Relaxed structures: In2Ga4Se3S3

A uniaxial stress strained a sheet of In2Ga4Se3S3 along a shortest lattice vector. Positive strain is tensile. The atoms and the rest of the lattice relaxed, so that the only stress is the imposed one.

A sheet of In2Ga4Se3S3, relaxed in PBEsol (VASP) (doubtful):
12
Lattice="-1.8689 -9.7271 0 3.7378 0 0 0 0 18.0649" pbc="T T F"
S 0 -6.466 6.567
Se 1.869 -3.243 6.609
S 0 -0.132 6.632
Ga 1.869 -5.48 7.606
In 0 -8.677 7.83
Ga 0 -2.152 7.793
In 1.869 -5.534 10.207
Ga 0 -2.152 10.242
Ga 0 -8.639 10.431
Se 1.869 -3.205 11.439
S 0 -6.602 11.509
Se 0 -0.05 11.527

A sheet of In2Ga4Se3S3, +1.5% uniaxial strain along a shortest lattice vector, relaxed in PBEsol (VASP) (doubtful):
12
Lattice="-1.8969 -9.69 0 3.7938 0 0 0 0 18.0649" pbc="T T F"
S 0 -6.433 6.578
Se 1.897 -3.225 6.62
S 0 -0.125 6.64
Ga 1.897 -5.465 7.61
In 0 -8.651 7.825
Ga 0 -2.148 7.793
In 1.897 -5.521 10.212
Ga 0 -2.149 10.243
Ga 0 -8.614 10.427
Se 1.897 -3.185 11.429
S 0 -6.573 11.497
Se 0 -0.043 11.518

A sheet of In2Ga4Se3S3, +3% uniaxial strain along a shortest lattice vector, relaxed in PBEsol (VASP) (doubtful):
12
Lattice="-1.9249 -9.6531 0 3.8499 0 0 0 0 18.0649" pbc="T T F"
S 0 -6.401 6.59
Se 1.925 -3.207 6.631
S 0 -0.117 6.649
Ga 1.925 -5.449 7.614
In 0 -8.624 7.82
Ga 0 -2.145 7.793
In 1.925 -5.509 10.216
Ga 0 -2.145 10.243
Ga 0 -8.59 10.423
Se 1.925 -3.166 11.419
S 0 -6.544 11.486
Se 0 -0.036 11.509

A sheet of In2Ga4Se3S3, +6% uniaxial strain along a shortest lattice vector, relaxed in PBEsol (VASP) (doubtful):
12
Lattice="-1.981 -9.571 0 3.962 0 0 0 0 18.0649" pbc="T T F"
S 0 -6.329 6.613
Se 1.981 -3.167 6.653
S 0 -0.102 6.666
Ga 1.981 -5.411 7.621
In 0 -8.561 7.811
Ga 0 -2.135 7.793
In 1.981 -5.481 10.225
Ga 0 -2.138 10.244
Ga 0 -8.536 10.415
Se 1.981 -3.127 11.399
S 0 -6.482 11.462
Se 0 -0.023 11.492

A sheet of In2Ga4Se3S3, +6% uniaxial strain along a shortest lattice vector, other dimensions held, relaxed in PBEsol (VASP) (doubtful):
12
Lattice="-1.981 -9.727 0 3.962 0 0 0 0 18.0649" pbc="T T F"
S 0 -6.432 6.633
Se 1.981 -3.23 6.667
S 0 -0.117 6.675
Ga 1.981 -5.491 7.632
In 0 -8.697 7.799
Ga 0 -2.167 7.792
In 1.981 -5.559 10.238
Ga 0 -2.165 10.243
Ga 0 -8.668 10.405
Se 1.981 -3.178 11.389
S 0 -6.603 11.45
Se 0 -0.025 11.47
